Relaxed structures: Ti4MnSe8

In Ti4MnSe8, one Ti atom in 16 (site 2 of 2) was replaced by Sn or Pb. All runs used one cell of 52 atoms, in which the atoms and the lattice relaxed.

Ti4MnSe8 (R-3m), spin-polarized, relaxed in r2SCAN:
{"group": "R-3m", "cell": {"a": 7.199, "c": 19.113}, "sites": [["Mn", "3a", 0, 0, 0], ["Se", "6c", 0, 0, 0.2449], ["Se", "18h", 0.0014, 0.5007, 0.247], ["Ti", "3b", 0, 0, 0.5], ["Ti", "9d", 0, 0.5, 0.5]]}

Sn substituting for Ti (site 2 of 2) in Ti4MnSe8 (R-3m), 1 in 16, spin-polarized, relaxed in r2SCAN:
{"group": "C2/m", "cell": {"a": 15.326, "b": 14.473, "c": 10.516, "beta": 93.98}, "sites": [["Mn", "4h", 0, 0.248, 0.5], ["Mn", "4i", 0.2435, 0, 0.0085], ["Se", "4i", 0.0068, 0.5, 0.2451], ["Se", "4i", 0.0129, 0, 0.2573], ["Se", "4i", 0.2484, 0.5, 0.2456], ["Se", "4i", 0.2497, 0, 0.2608], ["Se", "8j", 0.006, 0.2493, 0.246], ["Se", "8j", 0.1238, 0.3776, 0.0012], ["Se", "8j", 0.1243, 0.133, 0.0118], ["Se", "8j", 0.1273, 0.3744, 0.497], ["Se", "8j", 0.1302, 0.125, 0.5017], ["Se", "8j", 0.2463, 0.2515, 0.2567], ["Sn", "2a", 0, 0, 0], ["Ti", "2b", 0, 0.5, 0], ["Ti", "4f", 0.25, 0.25, 0.5], ["Ti", "4g", 0, 0.2657, 0], ["Ti", "4i", 0.2439, 0.5, 0.4844], ["Ti", "8j", 0.1263, 0.3762, 0.2524], ["Ti", "8j", 0.1313, 0.1253, 0.2588]]}

Sn substituting for Ti (site 2 of 2) in Ti4MnSe8 (R-3m), 1 in 16, spin-polarized, relaxed in PBEsol:
{"group": "C2/m", "cell": {"a": 14.91, "b": 14.111, "c": 10.242, "beta": 93.59}, "sites": [["Mn", "4h", 0, 0.251, 0.5], ["Mn", "4i", 0.2477, 0, 0.0045], ["Se", "4i", 0.002, 0.5, 0.2494], ["Se", "4i", 0.0096, 0, 0.2622], ["Se", "4i", 0.2467, 0.5, 0.7433], ["Se", "4i", 0.2477, 0, 0.7525], ["Se", "8j", 0.0019, 0.2501, 0.2485], ["Se", "8j", 0.1252, 0.3762, 0.5019], ["Se", "8j", 0.1265, 0.1242, 0.508], ["Se", "8j", 0.1266, 0.3761, 0.9989], ["Se", "8j", 0.1278, 0.1342, 0.008], ["Se", "8j", 0.2497, 0.2477, 0.7476], ["Sn", "2a", 0, 0, 0], ["Ti", "2b", 0, 0.5, 0], ["Ti", "4f", 0.25, 0.25, 0.5], ["Ti", "4g", 0, 0.2625, 0], ["Ti", "4i", 0.2478, 0.5, 0.4933], ["Ti", "8j", 0.1262, 0.3771, 0.2525], ["Ti", "8j", 0.1313, 0.1274, 0.262]]}

Pb substituting for Ti (site 2 of 2) in Ti4MnSe8 (R-3m), 1 in 16, spin-polarized, relaxed in r2SCAN:
{"group": "C2/m", "cell": {"a": 15.335, "b": 14.519, "c": 10.565, "beta": 93.29}, "sites": [["Mn", "4h", 0, 0.2455, 0.5], ["Mn", "4i", 0.242, 0, 0.0098], ["Pb", "2a", 0, 0, 0], ["Se", "4i", 0.0066, 0.5, 0.2449], ["Se", "4i", 0.0175, 0, 0.2712], ["Se", "4i", 0.2477, 0.5, 0.2447], ["Se", "4i", 0.2489, 0.5, 0.7389], ["Se", "8j", 0.0062, 0.2479, 0.2455], ["Se", "8j", 0.1232, 0.3784, 0.0018], ["Se", "8j", 0.1269, 0.3741, 0.4966], ["Se", "8j", 0.1323, 0.1253, 0.5004], ["Se", "8j", 0.1325, 0.14, 0.0151], ["Se", "8j", 0.2464, 0.253, 0.2592], ["Ti", "2b", 0, 0.5, 0], ["Ti", "4f", 0.25, 0.25, 0.5], ["Ti", "4g", 0, 0.2657, 0], ["Ti", "4i", 0.2432, 0.5, 0.482], ["Ti", "8j", 0.1257, 0.3757, 0.2522], ["Ti", "8j", 0.1314, 0.1236, 0.2526]]}

Pb substituting for Ti (site 2 of 2) in Ti4MnSe8 (R-3m), 1 in 16, spin-polarized, relaxed in PBEsol:
{"group": "C2/m", "cell": {"a": 14.913, "b": 14.158, "c": 10.264, "beta": 92.92}, "sites": [["Mn", "4h", 0, 0.2497, 0.5], ["Mn", "4i", 0.2435, 0, 0.0082], ["Pb", "2a", 0, 0, 0], ["Se", "4i", 0.0007, 0.5, 0.2496], ["Se", "4i", 0.013, 0, 0.2756], ["Se", "4i", 0.2451, 0.5, 0.7432], ["Se", "4i", 0.2498, 0.5, 0.2465], ["Se", "8j", 0.0012, 0.2484, 0.2485], ["Se", "8j", 0.125, 0.3758, 0.5029], ["Se", "8j", 0.125, 0.3771, 0.0014], ["Se", "8j", 0.128, 0.1242, 0.5076], ["Se", "8j", 0.1354, 0.1414, 0.0093], ["Se", "8j", 0.2494, 0.254, 0.2541], ["Ti", "2b", 0, 0.5, 0], ["Ti", "4f", 0.25, 0.25, 0.5], ["Ti", "4g", 0, 0.2577, 0], ["Ti", "4i", 0.2481, 0.5, 0.4935], ["Ti", "8j", 0.1245, 0.3765, 0.2538], ["Ti", "8j", 0.1307, 0.1258, 0.2579]]}
